Relaxed structures: TiPt

In TiPt, every Ti atom was replaced by La, Hf or Ta. Each began in the structure of TiPt, and the atoms and the lattice relaxed within its symmetry.

TiPt (Cmcm), relaxed in PBEsol:
{"group": "Cmcm", "cell": {"a": 2.824, "b": 9.982, "c": 4.397}, "sites": [["Pt", "4c", 0, 0.4097, 0.75], ["Ti", "4c", 0, 0.1504, 0.75]]}

TiPt (Cmcm), relaxed in r2SCAN (doubtful: it relaxed to a cell whose proportions differ from the given one's by over 8%):
{"group": "Cmcm", "cell": {"a": 3.022, "b": 9.959, "c": 4.269}, "sites": [["Pt", "4c", 0, 0.4073, 0.75], ["Ti", "4c", 0, 0.146, 0.75]]}

HfPt (Cmcm), relaxed in PBEsol:
{"group": "Cmcm", "cell": {"a": 3.351, "b": 10.244, "c": 4.269}, "sites": [["Hf", "4c", 0, 0.1426, 0.75], ["Pt", "4c", 0, 0.4084, 0.75]]}

HfPt (Cmcm), held on the lattice of TiPt, relaxed in PBEsol:
{"group": "Cmcm", "cell": {"a": 2.824, "b": 9.982, "c": 4.397}, "sites": [["Hf", "4c", 0, 0.151, 0.75], ["Pt", "4c", 0, 0.4124, 0.75]]}

HfPt (Cmcm), held on the lattice of TiPt, relaxed in r2SCAN (doubtful: it relaxed to a cell whose proportions differ from the given one's by over 8%):
{"group": "Cmcm", "cell": {"a": 3.022, "b": 9.958, "c": 4.269}, "sites": [["Hf", "4c", 0, 0.1459, 0.75], ["Pt", "4c", 0, 0.4098, 0.75]]}
